Relaxed structures: BiB3O6

One point defect at a time was put into BiB3O6: B vacancy (4-fold site); O vacancy (site 2 of 3); O vacancy (site 3 of 3). The perfect cell has 30 atoms. Its lattice was held, and the atoms relaxed.

A neutral B vacancy (4-fold site) in BiB3O6 (C2), 30-atom cell, spin-polarized, relaxed in r2SCAN (VASP):
29
Lattice="-1.7291 0 6.3112 7.1288 0 0.0271 3.5644 7.5451 0.0135" pbc="T T T"
Bi 7.129 0.012 0.027
Bi 3.564 2.542 0.014
Bi 7.129 5.032 0.027
O 4.824 1.001 0.8
O 8.387 3.528 0.798
O 4.817 6.03 0.792
B 4.86 0.25 1.924
B 4.814 5.301 1.95
B 1.29 2.845 1.98
O 5.925 4.458 2.026
O 9.539 6.953 2.024
O 2.478 2.142 2.059
O 3.957 0.061 2.918
O 7.401 2.728 2.88
O 3.854 5.248 2.898
B 6.264 3.553 3.183
B 2.7 6.06 3.169
O 1.443 0.061 3.421
O 1.546 5.248 3.44
O 5.128 2.728 3.485
O 2.921 2.142 4.28
O 6.604 4.458 4.34
O 2.989 6.953 4.341
B 0.54 0.25 4.414
B 4.11 2.845 4.358
B 7.714 5.301 4.416
O 0.576 1.001 5.539
O 4.141 3.528 5.568
O 7.711 6.03 5.573

A neutral B vacancy (4-fold site) in BiB3O6 (C2), 30-atom cell, spin-polarized, relaxed in PBEsol (VASP):
29
Lattice="-1.7223 0 6.335 7.0193 0 0.0048 3.5096 7.8164 0.0024" pbc="T T T"
Bi 3.51 2.513 0.002
Bi 7.019 5.176 0.005
Bi 3.51 7.753 0.002
O 4.762 0.989 0.823
O 8.296 3.663 0.772
O 4.777 6.225 0.77
B 4.746 5.495 1.933
B 4.783 0.268 1.984
O 2.399 2.159 2.016
B 1.261 2.955 1.967
O 5.843 4.629 2.008
O 9.359 7.157 2.002
O 7.297 2.905 2.889
O 3.795 5.457 2.89
O 3.979 0.192 3.066
B 6.158 3.732 3.172
B 2.648 6.279 3.17
O 1.318 0.192 3.274
O 5.019 2.905 3.456
O 8.521 5.457 3.455
O 2.898 2.159 4.324
O 6.473 4.629 4.336
O 2.957 7.157 4.343
B 0.514 0.268 4.356
B 4.036 2.955 4.372
B 7.57 5.495 4.411
O 0.535 0.989 5.517
O 4.02 3.663 5.573
O 7.539 6.225 5.575

A neutral O vacancy (site 2 of 3) in BiB3O6 (C2), 30-atom cell, relaxed in r2SCAN (VASP) (doubtful: the result may have an error that comes from the set-up or the analysis):
29
Lattice="-1.7291 0 6.3112 7.1288 0 0.0271 3.5644 7.5451 0.0135" pbc="T T T"
Bi 7.08 4.981 0.037
Bi 7.104 0.028 0.094
O 4.76 0.853 0.658
O 8.173 3.258 0.677
O 4.904 6.133 0.868
B 4.812 0.273 1.894
O 2.247 1.773 1.909
B 1.168 2.664 1.875
B 4.855 5.365 2.001
O 5.955 4.496 2.077
O 9.575 7.097 2.107
O 3.867 0.227 2.839
O 7.459 2.77 2.949
O 3.883 5.333 2.93
B 2.723 1.034 3.111
B 6.307 3.608 3.23
B 2.764 6.176 3.23
O 5.187 2.759 3.544
O 1.618 5.367 3.521
O 1.645 0.166 3.554
O 3.028 2.008 4.197
B 4.123 2.877 4.364
O 6.671 4.497 4.378
O 3.122 7.095 4.434
B 0.695 0.328 4.469
B 7.784 5.345 4.483
O 3.996 3.666 5.465
O 7.758 6.031 5.669
Bi 1.534 2.173 6.003

A neutral O vacancy (site 2 of 3) in BiB3O6 (C2), 30-atom cell, relaxed in PBEsol (VASP) (doubtful: the result may have an error that comes from the set-up or the analysis):
29
Lattice="-1.7223 0 6.335 7.0193 0 0.0048 3.5096 7.8164 0.0024" pbc="T T T"
Bi 6.964 5.076 0.01
Bi 3.498 7.778 0.076
O 4.7 0.844 0.63
O 8.022 3.305 0.624
O 4.855 6.308 0.849
B 4.741 0.278 1.878
O 2.207 1.838 1.903
B 1.139 2.749 1.866
B 4.794 5.562 2.004
O 5.865 4.651 2.074
O 9.43 7.335 2.08
O 3.823 0.294 2.854
O 7.37 2.929 2.951
O 3.847 5.587 2.963
B 2.673 1.1 3.109
B 6.211 3.763 3.228
B 2.717 6.43 3.238
O 1.586 0.229 3.527
O 5.09 2.908 3.532
O 1.567 5.617 3.515
O 2.966 2.066 4.206
B 4.028 2.984 4.364
O 6.566 4.648 4.382
O 3.053 7.35 4.438
B 0.661 0.349 4.477
B 7.646 5.545 4.48
O 3.854 3.787 5.455
O 7.593 6.234 5.67
Bi 1.481 2.19 6.013

A neutral O vacancy (site 3 of 3) in BiB3O6 (C2), 30-atom cell, relaxed in r2SCAN (VASP):
29
Lattice="-1.7291 0 6.3112 7.1288 0 0.0271 3.5644 7.5451 0.0135" pbc="T T T"
Bi 3.659 7.534 0.052
Bi 7.267 4.815 0.266
O 4.945 1.22 0.699
O 4.92 5.996 0.809
O 1.395 3.148 0.92
B 4.755 0.456 1.822
B 4.791 5.282 1.971
O 9.401 7.101 2.02
B 1.383 2.5 2.15
O 5.897 4.408 2.137
O 3.644 0.449 2.565
O 3.721 5.268 2.79
B 2.488 1.243 2.961
O 7.467 2.712 3.022
B 2.611 6.164 3.12
B 6.308 3.52 3.286
O 1.508 0.249 3.397
O 8.569 5.368 3.436
O 5.199 2.651 3.573
O 2.985 2.063 4.22
O 3.006 6.991 4.299
B 0.587 0.253 4.366
B 4.167 2.797 4.409
O 6.628 4.422 4.443
B 7.7 5.332 4.461
O 0.646 0.914 5.569
O 4.142 3.527 5.575
O 7.748 6.017 5.643
Bi 1.862 2.577 6.116

A neutral O vacancy (site 3 of 3) in BiB3O6 (C2), 30-atom cell, relaxed in PBEsol (VASP):
29
Lattice="-1.7223 0 6.335 7.0193 0 0.0048 3.5096 7.8164 0.0024" pbc="T T T"
Bi 3.605 7.728 0.054
Bi 7.161 4.926 0.237
O 4.895 1.19 0.663
O 4.885 6.18 0.791
O 1.391 3.246 0.913
B 4.678 0.45 1.804
B 4.729 5.477 1.964
O 9.237 7.325 1.99
O 5.808 4.566 2.126
B 1.373 2.615 2.154
O 3.587 0.514 2.579
O 3.679 5.519 2.809
B 2.442 1.327 2.966
O 7.382 2.885 3.029
B 2.558 6.406 3.123
B 6.208 3.682 3.277
O 1.424 0.349 3.355
O 8.41 5.599 3.415
O 5.099 2.803 3.541
O 2.927 2.111 4.229
O 2.932 7.248 4.297
B 0.535 0.292 4.357
B 4.087 2.888 4.412
O 6.511 4.579 4.44
B 7.564 5.517 4.461
O 0.576 0.945 5.571
O 4.043 3.604 5.592
O 7.592 6.193 5.654
Bi 1.814 2.588 6.151
